Relaxed structures: TaW3

In TaW3, every Ta atom was replaced by Al, Ti or Nb. Each began in the structure of TaW3, and the atoms and the lattice relaxed within its symmetry.

TaW3 (P4/mmm), relaxed in OFR2 (VASP):
{"group": "P4/mmm", "cell": {"a": 4.503, "c": 3.186}, "sites": [["Ta", "1a", 0, 0, 0], ["W", "1c", 0.5, 0.5, 0], ["W", "2e", 0, 0.5, 0.5]]}

TaW3 (P4/mmm), relaxed in LAK (VASP):
{"group": "P4/mmm", "cell": {"a": 4.576, "c": 3.238}, "sites": [["Ta", "1a", 0, 0, 0], ["W", "1c", 0.5, 0.5, 0], ["W", "2e", 0, 0.5, 0.5]]}

AlW3 (P4/mmm), relaxed in r2SCAN (our DFT code):
{"group": "P4/mmm", "cell": {"a": 4.338, "c": 3.296}, "sites": [["Al", "1a", 0, 0, 0], ["W", "1c", 0.5, 0.5, 0], ["W", "2e", 0, 0.5, 0.5]]}

AlW3 (P4/mmm), relaxed in PBEsol (our DFT code):
{"group": "P4/mmm", "cell": {"a": 4.328, "c": 3.27}, "sites": [["Al", "1a", 0, 0, 0], ["W", "1c", 0.5, 0.5, 0], ["W", "2e", 0, 0.5, 0.5]]}

AlW3 (P4/mmm), relaxed in LDA (GPAW):
{"group": "P4/mmm", "cell": {"a": 4.297, "c": 3.246}, "sites": [["Al", "1a", 0, 0, 0], ["W", "1c", 0.5, 0.5, 0], ["W", "2e", 0, 0.5, 0.5]]}

AlW3 (P4/mmm), relaxed in OFR2 (VASP):
{"group": "P4/mmm", "cell": {"a": 4.324, "c": 3.287}, "sites": [["Al", "1a", 0, 0, 0], ["W", "1c", 0.5, 0.5, 0], ["W", "2e", 0, 0.5, 0.5]]}

AlW3 (P4/mmm), relaxed in LAK (VASP):
{"group": "P4/mmm", "cell": {"a": 4.371, "c": 3.348}, "sites": [["Al", "1a", 0, 0, 0], ["W", "1c", 0.5, 0.5, 0], ["W", "2e", 0, 0.5, 0.5]]}

AlW3 (P4/mmm), relaxed in HSE06 (our DFT code):
{"group": "P4/mmm", "cell": {"a": 4.329, "c": 3.291}, "sites": [["Al", "1a", 0, 0, 0], ["W", "1c", 0.5, 0.5, 0], ["W", "2e", 0, 0.5, 0.5]]}

AlW3 (P4/mmm), relaxed in HISS (our DFT code):
{"group": "P4/mmm", "cell": {"a": 4.316, "c": 3.289}, "sites": [["Al", "1a", 0, 0, 0], ["W", "1c", 0.5, 0.5, 0], ["W", "2e", 0, 0.5, 0.5]]}

TiW3 (P4/mmm), relaxed in OFR2 (VASP):
{"group": "P4/mmm", "cell": {"a": 4.46, "c": 3.142}, "sites": [["Ti", "1a", 0, 0, 0], ["W", "1c", 0.5, 0.5, 0], ["W", "2e", 0, 0.5, 0.5]]}

TiW3 (P4/mmm), relaxed in LAK (VASP):
{"group": "P4/mmm", "cell": {"a": 4.563, "c": 3.157}, "sites": [["Ti", "1a", 0, 0, 0], ["W", "1c", 0.5, 0.5, 0], ["W", "2e", 0, 0.5, 0.5]]}

TiW3 (P4/mmm), relaxed in HSE06 (our DFT code):
{"group": "P4/mmm", "cell": {"a": 4.476, "c": 3.133}, "sites": [["Ti", "1a", 0, 0, 0], ["W", "1c", 0.5, 0.5, 0], ["W", "2e", 0, 0.5, 0.5]]}

TiW3 (P4/mmm), relaxed in HISS (our DFT code):
{"group": "P4/mmm", "cell": {"a": 4.499, "c": 3.092}, "sites": [["Ti", "1a", 0, 0, 0], ["W", "1c", 0.5, 0.5, 0], ["W", "2e", 0, 0.5, 0.5]]}

NbW3 (P4/mmm), relaxed in OFR2 (VASP):
{"group": "P4/mmm", "cell": {"a": 4.502, "c": 3.185}, "sites": [["Nb", "1a", 0, 0, 0], ["W", "1c", 0.5, 0.5, 0], ["W", "2e", 0, 0.5, 0.5]]}

NbW3 (P4/mmm), relaxed in LAK (VASP):
{"group": "P4/mmm", "cell": {"a": 4.579, "c": 3.233}, "sites": [["Nb", "1a", 0, 0, 0], ["W", "1c", 0.5, 0.5, 0], ["W", "2e", 0, 0.5, 0.5]]}

NbW3 (P4/mmm), relaxed in HSE06 (our DFT code):
{"group": "P4/mmm", "cell": {"a": 4.507, "c": 3.19}, "sites": [["Nb", "1a", 0, 0, 0], ["W", "1c", 0.5, 0.5, 0], ["W", "2e", 0, 0.5, 0.5]]}

NbW3 (P4/mmm), relaxed in HISS (our DFT code):
{"group": "P4/mmm", "cell": {"a": 4.499, "c": 3.185}, "sites": [["Nb", "1a", 0, 0, 0], ["W", "1c", 0.5, 0.5, 0], ["W", "2e", 0, 0.5, 0.5]]}
